Trigonal AlB3N2P2 from first principles

The starting structure is that of BN (P6_3mc), with 1/2 of the N replaced by P and 1/4 of the B replaced by Al in one ordered arrangement.

How was it computed?
The geometry is from PBEsol (Quantum ESPRESSO, 40 Ry cutoff) under symmetry constraints. Single-point runs followed with r2SCAN (VASP). Values from the machine-learned potential SevenNet-0 follow a separate relaxation.

Computing times, on virtual CPUs of a shared server
Method | k-points | One run
PBEsol (Quantum ESPRESSO) | 9×9×3 | 63 s on 1 CPU
r2SCAN (VASP) | 9×9×3 | not given
SevenNet-0 | n/a | under 1 s on 1 CPU
One run is the wall time to compute the 8-atom cell from scratch, at fixed geometry with those k-points, plus any analysis of its bands, orbitals and charges, which differs between methods.

A machine-learned potential finds that this structure, once disturbed, distorts and gains at least 141 meV per atom. The formation energy's elemental references include orthorhombic P.

Where are the atoms?
{"space_group": "P3m1 (No. 156)", "abc_angstrom": [3.03, 3.03, 10], "angles": [90, 90, 120], "sites": [["B", "1b", 0.3333, 0.6667, 0.4983], ["B", "1a", 0, 0, 0.2266], ["B", "1a", 0, 0, 0.7657], ["N", "1a", 0, 0, 0.0685], ["N", "1b", 0.3333, 0.6667, 0.8138], ["Al", "1b", 0.3333, 0.6667, 0.0053], ["P", "1b", 0.3333, 0.6667, 0.3033], ["P", "1a", 0, 0, 0.5683]]}

What does the calculation predict?
Property | PBEsol | SevenNet-0 | r2SCAN
Band gap (eV) | 0.80 | n/a | 1.18
Formation energy (eV/atom) | −0.570 | −0.487 | n/a
Volume per atom (Å³) | 9.94 | 9.94 | n/a
Harmonic-mean electron mass (m_e) | 0.415 | n/a | n/a

In PBEsol the gap is indirect; the valence edge is mainly B p and P p. The tight-binding model GFN1-xTB disagrees on the band gap, giving 0.09 eV.

What is known of its stability?
At 0 K, SevenNet-0 finds it unstable against strain.